Relaxed structures: Sn3PtS3Se5

In Sn3PtS3Se5, one Sn atom in 9 (site 2 of 3) was replaced by In, Sb or Bi. All runs used one cell of 36 atoms, in which the atoms and the lattice relaxed.

Sn3PtS3Se5 (P3m1), relaxed in rVV10:
{"group": "P3m1", "cell": {"a": 3.83, "c": 23.002}, "sites": [["Pt", "1a", 0, 0, 0.7517], ["S", "1b", "1/3", "2/3", 0.322], ["S", "1b", "1/3", "2/3", 0.8025], ["S", "1c", "2/3", "1/3", 0.4408], ["Se", "1b", "1/3", "2/3", 0.0588], ["Se", "1b", "1/3", "2/3", 0.576], ["Se", "1c", "2/3", "1/3", 0.1869], ["Se", "1c", "2/3", "1/3", 0.6957], ["Se", "1c", "2/3", "1/3", 0.916], ["Sn", "1a", 0, 0, 0.2579], ["Sn", "1a", 0, 0, 0.5045], ["Sn", "1a", 0, 0, 0.9872]]}

In substituting for Sn (site 2 of 3) in Sn3PtS3Se5 (P3m1), 1 in 9, relaxed in r2SCAN+rVV10:
{"group": "P31m", "cell": {"a": 6.502, "c": 22.875}, "sites": [["In", "1a", 0, 0, 0.492], ["Pt", "1a", 0, 0, 0.2548], ["Pt", "2b", "1/3", "2/3", 0.2549], ["S", "3c", 0, 0.3446, 0.5498], ["S", "3c", 0, 0.6665, 0.205], ["S", "3c", 0, 0.6679, 0.6772], ["Se", "3c", 0, 0.3332, 0.3098], ["Se", "3c", 0, 0.3334, 0.0859], ["Se", "3c", 0, 0.3342, 0.8097], ["Se", "3c", 0, 0.6666, 0.4172], ["Se", "3c", 0, 0.6667, 0.946], ["Sn", "1a", 0, 0, 0.0159], ["Sn", "1a", 0, 0, 0.7403], ["Sn", "2b", "1/3", "2/3", 0.0159], ["Sn", "2b", "1/3", "2/3", 0.4873], ["Sn", "2b", "1/3", "2/3", 0.7397]]}

In substituting for Sn (site 2 of 3) in Sn3PtS3Se5 (P3m1), 1 in 9, relaxed in rVV10:
{"group": "P31m", "cell": {"a": 6.664, "c": 22.443}, "sites": [["In", "1a", 0, 0, 0.4956], ["Pt", "1a", 0, 0, 0.252], ["Pt", "2b", "1/3", "2/3", 0.2521], ["S", "3c", 0, 0.3434, 0.5553], ["S", "3c", 0, 0.6666, 0.2009], ["S", "3c", 0, 0.6686, 0.6749], ["Se", "3c", 0, 0.3332, 0.3091], ["Se", "3c", 0, 0.3335, 0.0879], ["Se", "3c", 0, 0.3347, 0.8128], ["Se", "3c", 0, 0.6667, 0.942], ["Se", "3c", 0, 0.6673, 0.4177], ["Sn", "1a", 0, 0, 0.0149], ["Sn", "1a", 0, 0, 0.7405], ["Sn", "2b", "1/3", "2/3", 0.0149], ["Sn", "2b", "1/3", "2/3", 0.4907], ["Sn", "2b", "1/3", "2/3", 0.7397]]}

Sb substituting for Sn (site 2 of 3) in Sn3PtS3Se5 (P3m1), 1 in 9, relaxed in r2SCAN+rVV10:
{"group": "P31m", "cell": {"a": 6.476, "c": 23.702}, "sites": [["Pt", "1a", 0, 0, 0.2473], ["Pt", "2b", "1/3", "2/3", 0.2471], ["S", "3c", 0, 0.3443, 0.557], ["S", "3c", 0, 0.667, 0.1985], ["S", "3c", 0, 0.6672, 0.683], ["Sb", "1a", 0, 0, 0.495], ["Se", "3c", 0, 0.3334, 0.0796], ["Se", "3c", 0, 0.3338, 0.8114], ["Se", "3c", 0, 0.3339, 0.3008], ["Se", "3c", 0, 0.662, 0.4267], ["Se", "3c", 0, 0.6667, 0.9443], ["Sn", "1a", 0, 0, 0.0121], ["Sn", "1a", 0, 0, 0.7442], ["Sn", "2b", "1/3", "2/3", 0.0121], ["Sn", "2b", "1/3", "2/3", 0.4955], ["Sn", "2b", "1/3", "2/3", 0.744]]}

Sb substituting for Sn (site 2 of 3) in Sn3PtS3Se5 (P3m1), 1 in 9, relaxed in rVV10:
{"group": "P31m", "cell": {"a": 6.653, "c": 22.89}, "sites": [["Pt", "1a", 0, 0, 0.2485], ["Pt", "2b", "1/3", "2/3", 0.2479], ["S", "3c", 0, 0.3545, 0.5579], ["S", "3c", 0, 0.6676, 0.1975], ["S", "3c", 0, 0.6695, 0.679], ["Sb", "1a", 0, 0, 0.4951], ["Se", "3c", 0, 0.3334, 0.0856], ["Se", "3c", 0, 0.3348, 0.3042], ["Se", "3c", 0, 0.3356, 0.8145], ["Se", "3c", 0, 0.6659, 0.4201], ["Se", "3c", 0, 0.6669, 0.9424], ["Sn", "1a", 0, 0, 0.014], ["Sn", "1a", 0, 0, 0.744], ["Sn", "2b", "1/3", "2/3", 0.014], ["Sn", "2b", "1/3", "2/3", 0.4927], ["Sn", "2b", "1/3", "2/3", 0.7426]]}

Bi substituting for Sn (site 2 of 3) in Sn3PtS3Se5 (P3m1), 1 in 9, relaxed in r2SCAN+rVV10:
{"group": "P31m", "cell": {"a": 6.519, "c": 23.213}, "sites": [["Bi", "1a", 0, 0, 0.4969], ["Pt", "1a", 0, 0, 0.2503], ["Pt", "2b", "1/3", "2/3", 0.2498], ["S", "3c", 0, 0.3747, 0.5526], ["S", "3c", 0, 0.6675, 0.2009], ["S", "3c", 0, 0.6694, 0.6819], ["Se", "3c", 0, 0.3335, 0.0843], ["Se", "3c", 0, 0.3347, 0.304], ["Se", "3c", 0, 0.3353, 0.8123], ["Se", "3c", 0, 0.6655, 0.418], ["Se", "3c", 0, 0.6669, 0.9467], ["Sn", "1a", 0, 0, 0.0155], ["Sn", "1a", 0, 0, 0.7446], ["Sn", "2b", "1/3", "2/3", 0.0154], ["Sn", "2b", "1/3", "2/3", 0.4869], ["Sn", "2b", "1/3", "2/3", 0.7432]]}

Bi substituting for Sn (site 2 of 3) in Sn3PtS3Se5 (P3m1), 1 in 9, relaxed in rVV10:
{"group": "P31m", "cell": {"a": 6.69, "c": 22.609}, "sites": [["Bi", "1a", 0, 0, 0.4971], ["Pt", "1a", 0, 0, 0.2491], ["Pt", "2b", "1/3", "2/3", 0.249], ["S", "3c", 0, 0.3725, 0.5561], ["S", "3c", 0, 0.6667, 0.1985], ["S", "3c", 0, 0.6711, 0.6791], ["Se", "3c", 0, 0.3332, 0.0877], ["Se", "3c", 0, 0.3333, 0.3056], ["Se", "3c", 0, 0.3365, 0.8156], ["Se", "3c", 0, 0.662, 0.415], ["Se", "3c", 0, 0.6668, 0.9432], ["Sn", "1a", 0, 0, 0.0153], ["Sn", "1a", 0, 0, 0.7449], ["Sn", "2b", "1/3", "2/3", 0.0154], ["Sn", "2b", "1/3", "2/3", 0.4887], ["Sn", "2b", "1/3", "2/3", 0.7427]]}
